Relaxed structures: ScAgZn2

In ScAgZn2, every Sc atom was replaced by Zr, La or Au. Each began in the structure of ScAgZn2, and the atoms and the lattice relaxed within its symmetry.

ScAgZn2 (Fm-3m), relaxed in LDA (VASP):
{"group": "Fm-3m", "cell": {"a": 6.27}, "sites": [["Ag", "4b", 0, 0, 0.5], ["Sc", "4a", 0, 0, 0], ["Zn", "8c", 0.25, 0.25, 0.25]]}

ScAgZn2 (Fm-3m), relaxed in rSCAN (GPAW):
{"group": "Fm-3m", "cell": {"a": 6.399}, "sites": [["Ag", "4b", 0, 0, 0.5], ["Sc", "4a", 0, 0, 0], ["Zn", "8c", 0.25, 0.25, 0.25]]}

ScAgZn2 (Fm-3m), relaxed in optB88-vdW (SIESTA):
{"group": "Fm-3m", "cell": {"a": 6.415}, "sites": [["Ag", "4b", 0, 0, 0.5], ["Sc", "4a", 0, 0, 0], ["Zn", "8c", 0.25, 0.25, 0.25]]}

ZrAgZn2 (Fm-3m), relaxed in LDA (VASP):
{"group": "Fm-3m", "cell": {"a": 6.314}, "sites": [["Ag", "4b", 0, 0, 0.5], ["Zn", "8c", 0.25, 0.25, 0.25], ["Zr", "4a", 0, 0, 0]]}

ZrAgZn2 (Fm-3m), relaxed in optB88-vdW (SIESTA):
{"group": "Fm-3m", "cell": {"a": 6.437}, "sites": [["Ag", "4b", 0, 0, 0.5], ["Zn", "8c", 0.25, 0.25, 0.25], ["Zr", "4a", 0, 0, 0]]}

LaAgZn2 (Fm-3m), relaxed in LDA (VASP):
{"group": "Fm-3m", "cell": {"a": 6.751}, "sites": [["Ag", "4b", 0, 0, 0.5], ["La", "4a", 0, 0, 0], ["Zn", "8c", 0.25, 0.25, 0.25]]}

LaAgZn2 (Fm-3m), relaxed in optB88-vdW (SIESTA):
{"group": "Fm-3m", "cell": {"a": 6.89}, "sites": [["Ag", "4b", 0, 0, 0.5], ["La", "4a", 0, 0, 0], ["Zn", "8c", 0.25, 0.25, 0.25]]}

AuAgZn2 (Fm-3m), relaxed in rSCAN (GPAW):
{"group": "Fm-3m", "cell": {"a": 6.289}, "sites": [["Ag", "4b", 0, 0, 0.5], ["Au", "4a", 0, 0, 0], ["Zn", "8c", 0.25, 0.25, 0.25]]}

AuAgZn2 (Fm-3m), relaxed in optB88-vdW (SIESTA):
{"group": "Fm-3m", "cell": {"a": 6.345}, "sites": [["Ag", "4b", 0, 0, 0.5], ["Au", "4a", 0, 0, 0], ["Zn", "8c", 0.25, 0.25, 0.25]]}

AuAgZn2 (Fm-3m), held on the lattice of ScAgZn2, relaxed in r2SCAN (our DFT code):
{"group": "Fm-3m", "cell": {"a": 6.398}, "sites": [["Ag", "4b", 0, 0, 0.5], ["Au", "4a", 0, 0, 0], ["Zn", "8c", 0.25, 0.25, 0.25]]}

AuAgZn2 (Fm-3m), held on the lattice of ScAgZn2, relaxed in PBEsol (our DFT code):
{"group": "Fm-3m", "cell": {"a": 6.346}, "sites": [["Ag", "4b", 0, 0, 0.5], ["Au", "4a", 0, 0, 0], ["Zn", "8c", 0.25, 0.25, 0.25]]}

AuAgZn2 (Fm-3m), held on the lattice of ScAgZn2, relaxed in LDA (VASP):
{"group": "Fm-3m", "cell": {"a": 6.27}, "sites": [["Ag", "4b", 0, 0, 0.5], ["Au", "4a", 0, 0, 0], ["Zn", "8c", 0.25, 0.25, 0.25]]}

AuAgZn2 (Fm-3m), held on the lattice of ScAgZn2, relaxed in rSCAN (GPAW):
{"group": "Fm-3m", "cell": {"a": 6.399}, "sites": [["Ag", "4b", 0, 0, 0.5], ["Au", "4a", 0, 0, 0], ["Zn", "8c", 0.25, 0.25, 0.25]]}

AuAgZn2 (Fm-3m), held on the lattice of ScAgZn2, relaxed in optB88-vdW (SIESTA):
{"group": "Fm-3m", "cell": {"a": 6.415}, "sites": [["Ag", "4b", 0, 0, 0.5], ["Au", "4a", 0, 0, 0], ["Zn", "8c", 0.25, 0.25, 0.25]]}
